Computed properties of Sn5STe4 (Imm2)

Sn5STe4 was built from Ge5STe4 (Imm2) by replacing Ge by Sn.

How was it computed?
The geometry is from r2SCAN (VASP, 500 eV cutoff) under symmetry constraints. Single-point runs followed with the hybrid HSE06 (VASP). Values from PBEsol (VASP) and the machine-learned potential MACE-MPA-0 follow a separate relaxation.

Computing times, on virtual CPUs of a shared Intel Xeon server
Method | k-points | One run
r2SCAN (VASP) | 7×7×7 | 4 min on 8 CPUs
PBEsol (VASP) | 7×7×7 | 7.5 min on 2 CPUs
r2SCAN+rVV10 (VASP) | 7×7×7 | 23 min on 1 CPU
HSE06 (VASP) | 4×4×4 | 45 min on 16 CPUs
MACE-MPA-0 | n/a | under 1 s on 1 CPU
One run is the wall time to compute the 10-atom cell from scratch, at fixed geometry with those k-points, plus any analysis of its bands, orbitals and charges, which differs between methods.

Spin-orbit coupling is left out of the properties listed below, though the crystal holds Te. The formation energy's elemental references include the S8 molecule.

Where are the atoms?
The crystal is orthorhombic (Imm2). Its primitive cell in POSCAR format:
Sn5STe4
1.0
-4.4043 0 0
0 0 -4.5771
2.2022 -15.6504 -2.2886
S Sn Te
1 5 4
Direct
0.5 0.6516 0
0 0.0112 0
0.8 0.278 0.6
0.2 0.878 0.4
0.5945 0.4902 0.189
0.4055 0.6792 0.811
0.9005 0.2227 0.801
0.0995 0.0238 0.199
0.6975 0.4244 0.3949
0.3025 0.8194 0.6051

What does the calculation predict?
Property | Method and value
Band gap (eV) | r2SCAN gives 0.22, HSE06 gives 0.39, PBEsol gives 0.00
Formation energy (eV/atom) | r2SCAN gives −0.269, PBEsol gives −0.296, MACE-MPA-0 gives −0.314
Volume per atom (Å³) | r2SCAN gives 31.55, PBEsol gives 30.01, MACE-MPA-0 gives 31.65

The r2SCAN gap is so narrow that the bands may be crossed or inverted.

What is known of its stability?
At 0 K, MACE-MPA-0 finds a vibration that is very soft or unstable.